Relaxed structures: Sr2GeO4

In Sr2GeO4, every Ge atom was replaced by Sn or Pb. Each began in the structure of Sr2GeO4, and the atoms and the lattice relaxed within its symmetry.

Sr2SnO4 (P21/c), relaxed in HSE06 (VASP):
{"group": "P2_1/c", "cell": {"a": 6.12, "b": 7.468, "c": 11.25, "beta": 115.51}, "sites": [["O", "4e", 0.1364, 0.6625, 0.6344], ["O", "4e", 0.2601, 0.0314, 0.5375], ["O", "4e", 0.2987, 0.2358, 0.2862], ["O", "4e", 0.3018, 0.6463, 0.4228], ["Sn", "4e", 0.366, 0.7124, 0.082], ["Sr", "4e", 0.0007, 0.5036, 0.2103], ["Sr", "4e", 0.2754, 0.151, 0.062]]}

Sr2SnO4 (P21/c), relaxed in PBEsol (VASP):
{"group": "P2_1/c", "cell": {"a": 6.068, "b": 7.439, "c": 11.123, "beta": 114.9}, "sites": [["O", "4e", 0.1347, 0.6615, 0.6354], ["O", "4e", 0.2589, 0.035, 0.5391], ["O", "4e", 0.2932, 0.2355, 0.2856], ["O", "4e", 0.3011, 0.6441, 0.4207], ["Sn", "4e", 0.3688, 0.7114, 0.0822], ["Sr", "4e", 0.0041, 0.5039, 0.2084], ["Sr", "4e", 0.2731, 0.1473, 0.0617]]}

Sr2PbO4 (P21/c), unstable to distortion according to a learned potential, relaxed in PBEsol (VASP) (doubtful: two programs disagree under PBEsol):
{"group": "P2_1/c", "cell": {"a": 6.133, "b": 7.509, "c": 11.261, "beta": 114.01}, "sites": [["O", "4e", 0.1294, 0.661, 0.6339], ["O", "4e", 0.2567, 0.0465, 0.5252], ["O", "4e", 0.2786, 0.2349, 0.2745], ["O", "4e", 0.3077, 0.6337, 0.4177], ["Pb", "4e", 0.3807, 0.7055, 0.0812], ["Sr", "4e", 0.0102, 0.5087, 0.2114], ["Sr", "4e", 0.267, 0.1401, 0.0599]]}

Sr2PbO4 (P21/c), unstable to distortion according to a learned potential, relaxed in r2SCAN (VASP) (doubtful: two programs disagree under PBEsol):
{"group": "P2_1/c", "cell": {"a": 6.236, "b": 7.596, "c": 11.061, "beta": 113.55}, "sites": [["O", "4e", 0.1294, 0.6537, 0.6332], ["O", "4e", 0.2526, 0.0388, 0.5389], ["O", "4e", 0.2775, 0.2334, 0.2822], ["O", "4e", 0.3118, 0.6357, 0.4155], ["Pb", "4e", 0.3787, 0.7117, 0.084], ["Sr", "4e", 0.012, 0.507, 0.2067], ["Sr", "4e", 0.2656, 0.1434, 0.058]]}

Sr2PbO4 (P21/c), held on the lattice of Sr2GeO4, relaxed in HSE06 (VASP):
{"group": "P2_1/c", "cell": {"a": 5.867, "b": 7.232, "c": 11.111, "beta": 116.89}, "sites": [["O", "4e", 0.1368, 0.6675, 0.6409], ["O", "4e", 0.2713, 0.0614, 0.5247], ["O", "4e", 0.274, 0.2402, 0.2674], ["O", "4e", 0.2923, 0.6398, 0.418], ["Pb", "4e", 0.3774, 0.6965, 0.0818], ["Sr", "4e", 0.0005, 0.0032, 0.2889], ["Sr", "4e", 0.2758, 0.129, 0.0638]]}

Sr2PbO4 (P21/c), held on the lattice of Sr2GeO4, relaxed in PBEsol (VASP):
{"group": "P2_1/c", "cell": {"a": 5.83, "b": 7.2, "c": 11.032, "beta": 116.76}, "sites": [["O", "4e", 0.1352, 0.6689, 0.6418], ["O", "4e", 0.2689, 0.2404, 0.2647], ["O", "4e", 0.274, 0.0671, 0.5242], ["O", "4e", 0.2898, 0.6384, 0.4156], ["Pb", "4e", 0.3808, 0.6943, 0.0815], ["Sr", "4e", 0.0003, 0.0032, 0.2904], ["Sr", "4e", 0.2758, 0.1247, 0.0639]]}

Sr2PbO4 (P21/c), held on the lattice of Sr2GeO4, relaxed in r2SCAN (VASP):
{"group": "P2_1/c", "cell": {"a": 5.854, "b": 7.234, "c": 11.105, "beta": 116.9}, "sites": [["O", "4e", 0.1351, 0.6678, 0.6419], ["O", "4e", 0.2713, 0.2409, 0.2666], ["O", "4e", 0.2728, 0.0652, 0.5266], ["O", "4e", 0.2883, 0.6401, 0.4162], ["Pb", "4e", 0.3777, 0.6953, 0.0819], ["Sr", "4e", 0.0016, 0.0028, 0.291], ["Sr", "4e", 0.2771, 0.1257, 0.0646]]}
